Relaxed structures: Ca3ZnAl3Ge2

Films of Ca3ZnAl3Ge2 with (10-10) faces were cut to different thicknesses. Each has the bulk's composition, and bare surfaces. Indices refer to the conventional cell of the ordered crystal (P-62m). The in-plane lattice was held at the bulk's, and all atoms relaxed.

Ca3ZnAl3Ge2 (P-62m), relaxed in PBEsol (our DFT code):
{"group": "P-62m", "cell": {"a": 6.969, "c": 4.351}, "sites": [["Al", "3g", 0, 0.7605, 0.5], ["Ca", "3f", 0, 0.4189, 0], ["Ge", "2d", "1/3", "2/3", 0.5], ["Zn", "1a", 0, 0, 0]]}

Ca3ZnAl3Ge2 (P-62m), relaxed in optB88-vdW (CP2K):
{"group": "P-62m", "cell": {"a": 7.103, "c": 4.416}, "sites": [["Al", "3g", 0, 0.7605, 0.5], ["Ca", "3f", 0, 0.4159, 0], ["Ge", "2d", "1/3", "2/3", 0.5], ["Zn", "1a", 0, 0, 0]]}

The (10-10) surface of Ca3ZnAl3Ge2 (P-62m), 6.0 Å film, relaxed in r2SCAN (our DFT code):
9
Lattice="7.0238 0 0 0 4.3797 0 0 0 18.0614" pbc="T T F"
Ca 1.981 0 6.372
Ge 0.02 2.19 6.902
Al 4.462 2.19 7.651
Zn 3.448 0 9.031
Ca 6.465 0 9.031
Al 1.746 2.19 9.031
Al 4.462 2.19 10.411
Ge 0.02 2.19 11.159
Ca 1.981 0 11.689

The (10-10) surface of Ca3ZnAl3Ge2 (P-62m), 6.0 Å film, relaxed in PBEsol (our DFT code):
9
Lattice="6.9695 0 0 0 4.3507 0 0 0 18.0614" pbc="T T F"
Ca 1.985 0 6.4
Ge 0.019 2.175 6.905
Al 4.417 2.175 7.645
Zn 3.416 0 9.031
Ca 6.408 0 9.031
Al 1.725 2.175 9.031
Al 4.417 2.175 10.416
Ge 0.019 2.175 11.157
Ca 1.985 0 11.661

The (10-10) surface of Ca3ZnAl3Ge2 (P-62m), 6.0 Å film, relaxed in optB88-vdW (CP2K):
9
Lattice="7.1022 0 0 0 4.4166 0 0 0 18.0614" pbc="T T F"
Ca 2.048 0 6.369
Ge 0.031 2.208 6.855
Al 4.496 2.208 7.604
Zn 3.477 0 9.031
Ca 6.508 0 9.031
Al 1.721 2.208 9.031
Al 4.496 2.208 10.457
Ge 0.031 2.208 11.207
Ca 2.048 0 11.693

The (10-10) surface of Ca3ZnAl3Ge2 (P-62m), 12.1 Å film, relaxed in r2SCAN (our DFT code):
18
Lattice="7.0238 0 0 0 4.3797 0 0 0 24.103" pbc="T T F"
Ca 1.908 0 6.453
Ge 0.01 2.19 7.025
Al 4.446 2.19 7.679
Al 1.778 2.19 8.942
Zn 3.494 0 8.993
Ca 6.471 0 8.997
Al 4.398 2.19 10.481
Ge 0.026 2.19 11.088
Ca 2.053 0 11.556
Ca 5.565 0 12.548
Ge 3.538 2.19 13.015
Al 0.886 2.19 13.622
Ca 2.959 0 15.106
Zn 7.006 0 15.11
Al 5.29 2.19 15.161
Al 0.934 2.19 16.424
Ge 3.522 2.19 17.078
Ca 5.42 0 17.65

The (10-10) surface of Ca3ZnAl3Ge2 (P-62m), 12.1 Å film, relaxed in PBEsol (our DFT code):
18
Lattice="6.9695 0 0 0 4.3507 0 0 0 24.103" pbc="T T F"
Ca 1.919 0 6.497
Ge 0.012 2.175 7.041
Al 4.403 2.175 7.678
Zn 3.466 0 9.023
Ca 6.418 0 9.014
Al 1.76 2.175 8.977
Al 4.357 2.175 10.489
Ge 0.024 2.175 11.087
Ca 2.034 0 11.566
Ca 5.518 0 12.537
Ge 3.508 2.175 13.016
Al 0.872 2.175 13.614
Ca 2.933 0 15.089
Zn 6.951 0 15.08
Al 5.245 2.175 15.126
Al 0.919 2.175 16.425
Ge 3.497 2.175 17.062
Ca 5.404 0 17.606

The (10-10) surface of Ca3ZnAl3Ge2 (P-62m), 12.1 Å film, relaxed in optB88-vdW (CP2K):
18
Lattice="7.1022 0 0 0 4.4166 0 0 0 24.103" pbc="T T F"
Ca 1.99 0 6.42
Ge 0.037 2.208 6.95
Al 4.486 2.208 7.574
Al 1.762 2.208 8.949
Zn 3.542 0 8.987
Ca 6.516 0 8.952
Al 4.437 2.208 10.45
Ge 0.017 2.208 11.078
Ca 2.071 0 11.549
Ca 5.622 0 12.554
Ge 3.568 2.208 13.025
Al 0.886 2.208 13.653
Zn 7.093 0 15.116
Ca 2.965 0 15.151
Al 5.314 2.208 15.154
Al 0.934 2.208 16.529
Ge 3.589 2.208 17.153
Ca 5.541 0 17.683

The (10-10) surface of Ca3ZnAl3Ge2 (P-62m), 18.1 Å film, relaxed in r2SCAN (our DFT code):
27
Lattice="7.0238 0 0 0 4.3797 0 0 0 30.1447" pbc="T T F"
Ca 1.931 0 6.439
Ge 0.009 2.19 7.018
Al 4.442 2.19 7.63
Al 1.782 2.19 8.939
Zn 3.494 0 9.003
Ca 6.467 0 8.977
Al 4.394 2.19 10.441
Ge 0.029 2.19 11.065
Ca 2.04 0 11.554
Ca 5.553 0 12.513
Ge 3.516 2.19 13.051
Al 0.835 2.19 13.617
Zn 0 0 15.072
Ca 2.946 0 15.072
Al 5.334 2.19 15.072
Al 0.835 2.19 16.527
Ge 3.516 2.19 17.094
Ca 5.553 0 17.632
Ca 2.04 0 18.59
Ge 0.029 2.19 19.08
Al 4.394 2.19 19.704
Zn 3.494 0 21.142
Ca 6.467 0 21.167
Al 1.782 2.19 21.206
Al 4.442 2.19 22.515
Ge 0.009 2.19 23.127
Ca 1.931 0 23.706

The (10-10) surface of Ca3ZnAl3Ge2 (P-62m), 18.1 Å film, relaxed in PBEsol (our DFT code):
27
Lattice="6.9695 0 0 0 4.3507 0 0 0 30.1447" pbc="T T F"
Ca 1.938 0 6.504
Ge 0.008 2.175 7.057
Al 4.398 2.175 7.657
Zn 3.465 0 9.049
Ca 6.413 0 9.02
Al 1.765 2.175 8.994
Al 4.355 2.175 10.478
Ge 0.024 2.175 11.087
Ca 2.023 0 11.583
Ca 5.511 0 12.533
Ge 3.49 2.175 13.064
Al 0.833 2.175 13.625
Zn 0.003 0 15.072
Ca 2.926 0 15.072
Al 5.291 2.175 15.072
Al 0.833 2.175 16.52
Ge 3.49 2.175 17.081
Ca 5.511 0 17.612
Ca 2.023 0 18.562
Ge 0.024 2.175 19.058
Al 4.355 2.175 19.667
Zn 3.465 0 21.095
Ca 6.413 0 21.125
Al 1.765 2.175 21.151
Al 4.398 2.175 22.488
Ge 0.008 2.175 23.087
Ca 1.938 0 23.64

The (10-10) surface of Ca3ZnAl3Ge2 (P-62m), 18.1 Å film, relaxed in optB88-vdW (CP2K):
27
Lattice="7.1022 0 0 0 4.4166 0 0 0 30.1447" pbc="T T F"
Ca 2.025 0 6.354
Ge 0.047 2.208 6.891
Al 4.499 2.208 7.474
Zn 3.547 0 8.941
Ca 6.521 0 8.89
Al 1.778 2.208 8.902
Al 4.441 2.208 10.367
Ge 0.019 2.208 11.014
Ca 2.067 0 11.498
Ca 5.61 0 12.49
Ge 3.541 2.208 13.022
Al 0.833 2.208 13.596
Ca 2.938 0 15.072
Zn 7.068 0 15.072
Al 5.368 2.208 15.072
Al 0.833 2.208 16.549
Ge 3.541 2.208 17.122
Ca 5.61 0 17.654
Ca 2.067 0 18.647
Ge 0.019 2.208 19.131
Al 4.441 2.208 19.778
Zn 3.547 0 21.203
Al 1.778 2.208 21.242
Ca 6.521 0 21.254
Al 4.499 2.208 22.671
Ge 0.047 2.208 23.253
Ca 2.025 0 23.791
